Relaxed structures: AgCuAs2S2

Films of AgCuAs2S2 with (100) faces were cut to different thicknesses. Each has the bulk's composition, and bare surfaces. Indices refer to the conventional cell of the ordered crystal (Pmn21). The in-plane lattice was held at the bulk's, and all atoms relaxed.

AgCuAs2S2 (Pmn21), relaxed in PBEsol (GPAW):
{"group": "Pmn2_1", "cell": {"a": 3.809, "b": 11.693, "c": 5.594}, "sites": [["Ag", "2a", 0, 0.4139, 0.4221], ["As", "2a", 0, 0.2461, 0.1383], ["As", "2a", 0, 0.7781, 0.346], ["Cu", "2a", 0, 0.9288, 0.0557], ["S", "2a", 0, 0.0737, 0.3302], ["S", "2a", 0, 0.5981, 0.2076]]}

The (100) surface of AgCuAs2S2 (Pmn21), 3.8 Å film, relaxed in PBEsol (GPAW):
12
Lattice="11.6937 0 0 0 5.5942 0 0 0 14.9025" pbc="T T F"
S 7.209 0.949 6.199
S 1.147 1.869 6.448
As 9.15 2.039 6.486
As 3.076 0.709 6.669
Cu 11.088 0.778 7.208
Ag 5.31 2.048 7.218
Cu 0.606 3.576 7.694
Ag 6.384 4.845 7.685
As 8.618 3.506 8.233
As 2.544 4.836 8.416
S 10.547 4.666 8.454
S 4.484 3.746 8.703

The (100) surface of AgCuAs2S2 (Pmn21), 5.7 Å film, relaxed in PBEsol (GPAW):
18
Lattice="11.6937 0 0 0 5.5942 0 0 0 16.8049" pbc="T T F"
S 7.191 0.953 6.259
S 1.086 1.876 6.434
Ag 5.232 2.104 6.909
Cu 11.081 0.737 7.13
As 2.944 0.828 7.118
As 9.006 1.918 7.099
Cu 0.401 2.846 8.402
S 4.504 3.86 8.402
As 8.455 3.942 8.402
As 2.301 4.417 8.402
S 10.665 4.566 8.402
Ag 6.289 5.492 8.402
Cu 11.081 0.737 9.675
As 2.944 0.828 9.687
As 9.006 1.918 9.706
Ag 5.232 2.104 9.896
S 1.086 1.876 10.371
S 7.191 0.953 10.546

The (100) surface of AgCuAs2S2 (Pmn21), 7.6 Å film, relaxed in PBEsol (GPAW):
24
Lattice="11.6937 0 0 0 5.5942 0 0 0 18.7074" pbc="T T F"
As 2.77 0.684 6.444
S 7.163 0.812 6.378
As 9.014 2.055 6.385
S 0.996 2.054 6.567
Ag 5.03 1.796 7.069
Cu 10.946 0.864 7.21
S 4.653 3.98 8.106
As 8.654 3.512 8.296
S 10.707 4.568 8.302
As 2.549 4.808 8.352
Cu 0.852 3.094 8.569
Ag 6.801 5.34 8.598
Cu 10.841 0.297 10.139
Ag 4.892 2.542 10.11
As 3.04 0.715 10.412
S 0.987 1.77 10.406
As 9.144 2.011 10.355
S 7.041 1.182 10.601
Cu 0.748 3.661 11.497
Ag 6.664 4.593 11.639
S 10.698 4.851 12.14
As 8.924 3.482 12.264
S 4.531 3.609 12.33
As 2.68 4.852 12.322
